Magnetic moments of CsKMnF6 (Cmcm)

The starting structure is that of Cs2VF6 (Cmcm), with V replaced by Mn, and the Cs on one of its sites replaced by K.

VASP relaxed the atoms and the lattice in PBE+U, with PBE PAW potentials (F, K_sv, Mn_pv, Cs_sv), a 520 eV cutoff, Gaussian smearing of 0.05 eV, U = 3.9 eV on Mn d and 4×4×3 k-points along the computed cell's own vectors. r2SCAN was run once at that geometry, with no U, from the same starting spins. The spins are collinear and spin–orbit coupling is left out, so no moment has an orbital part. An atom's moment is the part within a sphere round it, so the atoms' moments needn't add up to the cell's. In a test, such moments on V to Ni lay typically 0.2 to 0.4 μB from measured ordered moments. In a test, a search of spin orders like the one below ended with antiparallel spins for three in four known antiferromagnets, and with parallel ones for seven in eight ferromagnets.

Computing times, on virtual CPUs of a shared Intel Xeon server
Method | k-points | Work | Runs | Total CPU time
PBE+U (VASP) | 4×4×3 | 1 cell of 18 atoms, relaxed | 3 | 1.7 h
r2SCAN (VASP) | 4×4×3 | 1 cell of 18 atoms, fixed geometry | 1 | 96 min
A total includes any relaxation, mostly from another method's geometry, and further runs for band edges, spin states, other properties or references, whose cells and meshes can differ.

The PBE+U formation energy is against the pure elements, each relaxed by the same method but with no U on Mn. It includes the fitted corrections of Wang et al. (2021) that the Materials Project uses: −0.462 eV for each F and −1.668 eV for each Mn. In a test on known compounds, such values lay typically 0.05 eV per atom from measured enthalpies, and over 0.18 in one case of ten. It doesn't show whether the crystal is stable against other compounds.

The crystal is orthorhombic, Cmcm (No. 63), with a = 5.874 Å, b = 15.438 Å, c = 7.075 Å. These and the sites are of the conventional cell, and the computed one has 18 atoms.

Element | Site | Position | Spin moment in PBE+U (μB) | Spin moment in r2SCAN (μB)
F | 4c | 0, 0.2469, 3/4 | 0.00 | 0.02
F | 4c | 0, 0.5145, 1/4 | 0.00 | 0.03
F | 16h | 0.2762, 0.1352, 0.0658 | −0.01 | 0.02
K | 4c | 0, 0.2623, 1/4 | 0.00 | 0.00
Mn | 4c | 0, 0.6327, 1/4 | 2.97 | 2.82
Cs | 4c | 0, 0.0501, 3/4 | 0.00 | 0.00

Property | Method and value
Net spin moment of the 18-atom cell | PBE+U gives 6.00 μB, r2SCAN gives 6.01 μB
Formation energy | PBE+U gives −2.904 eV/atom
Volume | PBE+U gives 17.82 Å³ per atom

In PBE+U the state given has parallel spins, and a gap at the computed k-points. Its spins started with sizes of 5 μB on Mn. The crystal was first relaxed from a start with parallel spins, and one other pattern of signs was then tried at that geometry. The first state is the one given. The other had antiparallel spins that cancel, and lay within 1 meV per atom of Mn of it, above or below. So small a difference leaves the true order open. The relaxation kept the symmetry of the atoms and their starting spins. Any distortions of under 0.02 Å were then averaged out.